Orthorhombic YLa2Al2 from first principles

YLa2Al2 was derived from CaLa2Al2 (Cmmm) by replacing Ca by Y.

Method
We optimised the atoms and lattice with plane-wave PBEsol in our DFT code, keeping the symmetry.

Computing times, on virtual CPUs of a shared AMD EPYC server
Method | k-points | One run
PBEsol (our DFT code) | 9×9×9 | 38 s on 1 CPU
r2SCAN+SOC (VASP) | 9×9×9 | not given
mBEEF (VASP) | 9×9×9 | not given
HSE06 (our DFT code) | 7×7×7 | 42 s on 4 CPUs
HISS (our DFT code) | 7×7×7 | 46 s on 4 CPUs
One run is the wall time to compute the 5-atom cell from scratch, at fixed geometry with those k-points, plus any analysis of its bands, orbitals and charges, which differs between methods.

The plasma energy is the unscreened one, from the bands' slopes on the Fermi surface, which was sampled on a fine grid of its own, and not on the k-mesh. It is not the plasmon's energy, which is shifted by transitions between bands. Among metals that have been measured, Drude fits to optical data mostly come within 10% of such values for simple and noble metals. They are up to about 40% lower for transition metals and their compounds, and lower still for strongly correlated ones. The mean over directions is a root mean square. The product ρλ of resistivity and mean free path follows from the Fermi surface alone, which was sampled on a fine grid of its own, and not on the k-mesh. It assumes one mean free path λ for all electrons, and gives neither ρ nor λ by itself. The smaller it is, the less resistivity a thin film's or wire's surfaces add. As a guide to real films it is rough: among metals that have been measured, fits to resistivity against thickness match it for some, and are larger for most, at times tenfold. The mean over directions is a harmonic one.

Structure
The crystal is orthorhombic (Cmmm). Its primitive cell in POSCAR format:
YLa2Al2
1.0
4.2702 0 0
0 0 4.43
2.1351 -7.7001 0
Al Y La
2 1 2
Direct
0.2014 0 0.5973
0.7986 0 0.4027
0 0 0
0.3656 0.5 0.2689
0.6344 0.5 0.7311

Properties
Formation energy (eV/atom): PBEsol gives −0.192
Volume per atom (Å³): PBEsol gives 29.13
Drude plasma energy (mean over directions), in eV: PBEsol gives 3.04
Resistivity times mean free path, ρλ (mean over directions), in 10⁻¹⁶ Ω m²: PBEsol gives 15.2

It has no band gap in PBEsol, and the states at the Fermi level are mainly La d and Y d. It has none in HSE06 or HISS either. The machine-learned potential PET-MAD-S 1.6 disagrees on the formation energy, giving −0.324 eV/atom.

Stability
At 0 K, PBEsol finds an imaginary vibration in a supercell of 135 atoms, which may only come from too few k-points, though PBEsol in the program VASP finds no imaginary vibration at the zone centre.